Relaxed structures: LiZnF3

Hydrostatic pressure was applied to LiZnF3. The atoms and the lattice relaxed at each pressure.

LiZnF3 (Cmcm), at 4 GPa, relaxed in PBE (VASP):
{"group": "Cmcm", "cell": {"a": 2.909, "b": 9.461, "c": 7.374}, "sites": [["F", "4c", 0, 0.1018, 0.75], ["F", "8f", 0, 0.3621, 0.5749], ["Li", "4c", 0, 0.2569, 0.25], ["Zn", "4a", 0, 0, 0]]}

LiZnF3 (Cmcm), at 8 GPa, relaxed in PBE (VASP):
{"group": "Cmcm", "cell": {"a": 2.863, "b": 9.313, "c": 7.28}, "sites": [["F", "4c", 0, 0.1015, 0.75], ["F", "8f", 0, 0.3592, 0.5763], ["Li", "4c", 0, 0.254, 0.25], ["Zn", "4a", 0, 0, 0]]}

LiZnF3 (Cmcm), at 16 GPa, relaxed in PBE (VASP):
{"group": "Cmcm", "cell": {"a": 2.791, "b": 9.099, "c": 7.142}, "sites": [["F", "4c", 0, 0.1011, 0.75], ["F", "8f", 0, 0.355, 0.578], ["Li", "4c", 0, 0.2511, 0.25], ["Zn", "4a", 0, 0, 0]]}
